Relaxed structures: Pt3NiGeSi3

In Pt3NiGeSi3, every Pt atom was replaced by Co, Ru or Pd. Each began in the structure of Pt3NiGeSi3, and the atoms and the lattice relaxed within its symmetry.

Co3NiGeSi3 (Pm), held on the lattice of Pt3NiGeSi3, relaxed in PBEsol (VASP):
{"group": "Pm", "cell": {"a": 5.479, "b": 3.559, "c": 5.952, "beta": 90.09}, "sites": [["Co", "1a", 0.4967, 0, 0.3007], ["Co", "1b", 0.0083, 0.5, 0.7826], ["Co", "1b", 0.492, 0.5, 0.6996], ["Ge", "1a", 0.6919, 0, 0.915], ["Ni", "1a", 0.0034, 0, 0.2131], ["Si", "1a", 0.2008, 0, 0.586], ["Si", "1b", 0.3117, 0.5, 0.0791], ["Si", "1b", 0.7952, 0.5, 0.4239]]}
